Relaxed structures: WMoSSe3

In WMoSSe3, one Se atom in 12 (site 1 of 3) was replaced by N or Te. All runs used one cell of 24 atoms, in which the atoms and the lattice relaxed.

N substituting for Se (site 1 of 3) in WMoSSe3 (P3m1), 1 in 12, relaxed in rev-vdW-DF2 (VASP):
{"group": "P3m1", "cell": {"a": 6.493, "c": 12.834}, "sites": [["Mo", "1c", "2/3", "1/3", 0.7486], ["Mo", "3d", 0.1558, 0.3116, 0.7469], ["N", "1a", 0, 0, 0.8229], ["S", "1a", 0, 0, 0.6137], ["S", "3d", 0.0018, 0.5009, 0.6313], ["Se", "1c", "2/3", "1/3", 0.1202], ["Se", "1c", "2/3", "1/3", 0.3865], ["Se", "3d", 0.0019, 0.5009, 0.88], ["Se", "3d", 0.166, 0.332, 0.1203], ["Se", "3d", 0.1672, 0.3345, 0.3864], ["W", "1a", 0, 0, 0.2541], ["W", "3d", 0.5, 0.0001, 0.253]]}

Te substituting for Se (site 1 of 3) in WMoSSe3 (P3m1), 1 in 12, relaxed in rev-vdW-DF2 (VASP):
{"group": "P3m1", "cell": {"a": 6.563, "c": 12.99}, "sites": [["Mo", "1c", "2/3", "1/3", 0.7395], ["Mo", "3d", 0.1684, 0.3368, 0.7388], ["S", "1a", 0, 0, 0.6242], ["S", "3d", 0.5006, 0.0013, 0.6218], ["Se", "1c", "2/3", "1/3", 0.1239], ["Se", "1c", "2/3", "1/3", 0.3855], ["Se", "3d", 0.0001, 0.5001, 0.8701], ["Se", "3d", 0.1665, 0.333, 0.3853], ["Se", "3d", 0.1673, 0.3346, 0.1244], ["Te", "1a", 0, 0, 0.8868], ["W", "1a", 0, 0, 0.2543], ["W", "3d", 0.5002, 0.0005, 0.2549]]}
